Relaxed structures: In3Ga2Sb5

Biaxial strain was applied to In3Ga2Sb5 in the (0001) plane. Positive strain is tensile. Indices refer to the conventional cell of the ordered crystal (R3m). On the cubic axes of the simpler crystal in which Ga and In aren't told apart, (0001) is of the type {111}. The atoms and the rest of the lattice relaxed, so that the only stress is the imposed one.

In3Ga2Sb5 (R3m), -1.5% biaxial strain in the (0001) plane, relaxed in PBEsol (VASP):
{"group": "R3m", "cell": {"a": 4.429, "c": 55.682}, "sites": [["Ga", "3a", 0, 0, 0.1994], ["Ga", "3a", 0, 0, 0.4007], ["In", "3a", 0, 0, 0.0019], ["In", "3a", 0, 0, 0.5992], ["In", "3a", 0, 0, 0.8005], ["Sb", "3a", 0, 0, 0.0525], ["Sb", "3a", 0, 0, 0.2469], ["Sb", "3a", 0, 0, 0.4483], ["Sb", "3a", 0, 0, 0.6495], ["Sb", "3a", 0, 0, 0.8511]]}

In3Ga2Sb5 (R3m), -1.5% biaxial strain in the (0001) plane, relaxed in LDA (SIESTA):
{"group": "R3m", "cell": {"a": 4.397, "c": 55.289}, "sites": [["Ga", "3a", 0, 0, 0.5993], ["Ga", "3a", 0, 0, 0.8006], ["In", "3a", 0, 0, 0.1995], ["In", "3a", 0, 0, 0.4008], ["In", "3a", 0, 0, 0.9981], ["Sb", "3a", 0, 0, 0.1489], ["Sb", "3a", 0, 0, 0.3504], ["Sb", "3a", 0, 0, 0.5517], ["Sb", "3a", 0, 0, 0.753], ["Sb", "3a", 0, 0, 0.9476]]}

In3Ga2Sb5 (R3m), -0.75% biaxial strain in the (0001) plane, relaxed in PBEsol (VASP):
{"group": "R3m", "cell": {"a": 4.463, "c": 55.438}, "sites": [["Ga", "3a", 0, 0, 0.1993], ["Ga", "3a", 0, 0, 0.4006], ["In", "3a", 0, 0, 0.0017], ["In", "3a", 0, 0, 0.599], ["In", "3a", 0, 0, 0.8004], ["Sb", "3a", 0, 0, 0.0526], ["Sb", "3a", 0, 0, 0.2471], ["Sb", "3a", 0, 0, 0.4484], ["Sb", "3a", 0, 0, 0.6497], ["Sb", "3a", 0, 0, 0.8512]]}

In3Ga2Sb5 (R3m), -0.75% biaxial strain in the (0001) plane, relaxed in LDA (SIESTA):
{"group": "R3m", "cell": {"a": 4.43, "c": 55.041}, "sites": [["Ga", "3a", 0, 0, 0.1993], ["Ga", "3a", 0, 0, 0.4006], ["In", "3a", 0, 0, 0.0017], ["In", "3a", 0, 0, 0.5991], ["In", "3a", 0, 0, 0.8004], ["Sb", "3a", 0, 0, 0.0525], ["Sb", "3a", 0, 0, 0.2471], ["Sb", "3a", 0, 0, 0.4484], ["Sb", "3a", 0, 0, 0.6497], ["Sb", "3a", 0, 0, 0.8512]]}

In3Ga2Sb5 (R3m), +0.75% biaxial strain in the (0001) plane, relaxed in PBEsol (VASP):
{"group": "R3m", "cell": {"a": 4.531, "c": 54.95}, "sites": [["Ga", "3a", 0, 0, 0.1991], ["Ga", "3a", 0, 0, 0.4004], ["In", "3a", 0, 0, 0.0014], ["In", "3a", 0, 0, 0.5988], ["In", "3a", 0, 0, 0.8001], ["Sb", "3a", 0, 0, 0.0528], ["Sb", "3a", 0, 0, 0.2474], ["Sb", "3a", 0, 0, 0.4487], ["Sb", "3a", 0, 0, 0.65], ["Sb", "3a", 0, 0, 0.8514]]}

In3Ga2Sb5 (R3m), +0.75% biaxial strain in the (0001) plane, relaxed in LDA (SIESTA):
{"group": "R3m", "cell": {"a": 4.497, "c": 54.544}, "sites": [["Ga", "3a", 0, 0, 0.5996], ["Ga", "3a", 0, 0, 0.8009], ["In", "3a", 0, 0, 0.1999], ["In", "3a", 0, 0, 0.4012], ["In", "3a", 0, 0, 0.9986], ["Sb", "3a", 0, 0, 0.1486], ["Sb", "3a", 0, 0, 0.35], ["Sb", "3a", 0, 0, 0.5513], ["Sb", "3a", 0, 0, 0.7526], ["Sb", "3a", 0, 0, 0.9473]]}

In3Ga2Sb5 (R3m), +1.5% biaxial strain in the (0001) plane, relaxed in PBEsol (VASP):
{"group": "R3m", "cell": {"a": 4.564, "c": 54.706}, "sites": [["Ga", "3a", 0, 0, 0.199], ["Ga", "3a", 0, 0, 0.4003], ["In", "3a", 0, 0, 0.0012], ["In", "3a", 0, 0, 0.5986], ["In", "3a", 0, 0, 0.7999], ["Sb", "3a", 0, 0, 0.0529], ["Sb", "3a", 0, 0, 0.2475], ["Sb", "3a", 0, 0, 0.4488], ["Sb", "3a", 0, 0, 0.6501], ["Sb", "3a", 0, 0, 0.8516]]}

In3Ga2Sb5 (R3m), +1.5% biaxial strain in the (0001) plane, relaxed in LDA (SIESTA):
{"group": "R3m", "cell": {"a": 4.531, "c": 54.293}, "sites": [["Ga", "3a", 0, 0, 0.199], ["Ga", "3a", 0, 0, 0.4003], ["In", "3a", 0, 0, 0.0012], ["In", "3a", 0, 0, 0.5987], ["In", "3a", 0, 0, 0.7999], ["Sb", "3a", 0, 0, 0.0528], ["Sb", "3a", 0, 0, 0.2476], ["Sb", "3a", 0, 0, 0.4489], ["Sb", "3a", 0, 0, 0.6501], ["Sb", "3a", 0, 0, 0.8515]]}

In3Ga2Sb5 (R3m), +1.5% biaxial strain in the (0001) plane, other dimensions held, relaxed in PBEsol (VASP):
{"group": "R3m", "cell": {"a": 4.564, "c": 55.193}, "sites": [["Ga", "3a", 0, 0, 0.1991], ["Ga", "3a", 0, 0, 0.4004], ["In", "3a", 0, 0, 0.0013], ["In", "3a", 0, 0, 0.5987], ["In", "3a", 0, 0, 0.8], ["Sb", "3a", 0, 0, 0.0527], ["Sb", "3a", 0, 0, 0.2475], ["Sb", "3a", 0, 0, 0.4487], ["Sb", "3a", 0, 0, 0.65], ["Sb", "3a", 0, 0, 0.8515]]}

In3Ga2Sb5 (R3m), +1.5% biaxial strain in the (0001) plane, other dimensions held, relaxed in LDA (SIESTA):
{"group": "R3m", "cell": {"a": 4.531, "c": 54.792}, "sites": [["Ga", "3a", 0, 0, 0.1991], ["Ga", "3a", 0, 0, 0.4004], ["In", "3a", 0, 0, 0.0013], ["In", "3a", 0, 0, 0.5988], ["In", "3a", 0, 0, 0.8], ["Sb", "3a", 0, 0, 0.0527], ["Sb", "3a", 0, 0, 0.2475], ["Sb", "3a", 0, 0, 0.4488], ["Sb", "3a", 0, 0, 0.65], ["Sb", "3a", 0, 0, 0.8514]]}
